Computed properties of ScAl3O6 (P-3m1)

This crystal was modelled from ScIn3O6 (P-3m1; itself made from ScGaO3 by substitution) by replacing In by Al.

VASP relaxed the cell in PBE, with PBE PAW potentials (O, Al, Sc_sv), a 520 eV cutoff, Gaussian smearing of 0.02 eV. That geometry also served for the hybrid HSEsol (VASP). A copy was also relaxed with the machine-learned potential MACE-MPA-0.

Computing times, on virtual CPUs of a shared server
Method | k-points | One run
PBE (VASP) | 9×9×2 | 64 s on 1 CPU
HSEsol (VASP) | 5×5×1 | 4.4 min on 2 CPUs
MACE-MPA-0 | n/a | under 1 s on 1 CPU
One run is the wall time to compute the 10-atom cell from scratch, at fixed geometry with those k-points, plus any analysis of its bands, orbitals and charges, which differs between methods.

data_ScAl3O6
_symmetry_space_group_name_H-M 'P-3m1'
_symmetry_Int_Tables_number 164
_cell_length_a 3.137
_cell_length_b 3.137
_cell_length_c 11.705
_cell_angle_alpha 90
_cell_angle_beta 90
_cell_angle_gamma 120
loop_
_atom_site_label
_atom_site_fract_x
_atom_site_fract_y
_atom_site_fract_z
O1 0.3333 0.6667 0.4213
O2 0 0 0.2559
O3 0.3333 0.6667 0.0922
Sc1 0 0 0
Al1 0 0 0.5
Al2 0.3333 0.6667 0.2562

Sc has 6 O at 2.11 Å.

Property | Method and value
Band gap (eV) | PBE gives 4.07, HSEsol gives 5.76
Formation energy (eV/atom) | PBE gives −3.074, MACE-MPA-0 gives −3.220
Volume per atom (Å³) | PBE gives 9.98, MACE-MPA-0 gives 9.97
Bulk modulus (GPa) | MACE-MPA-0 gives 196
Harmonic-mean hole mass (m_e) | PBE gives 0.82

In PBE the gap is nearly direct; the valence edge is mainly O p; the conduction edge is mainly Sc d.

At 0 K, MACE-MPA-0 finds no imaginary vibration in a supercell of 40 atoms.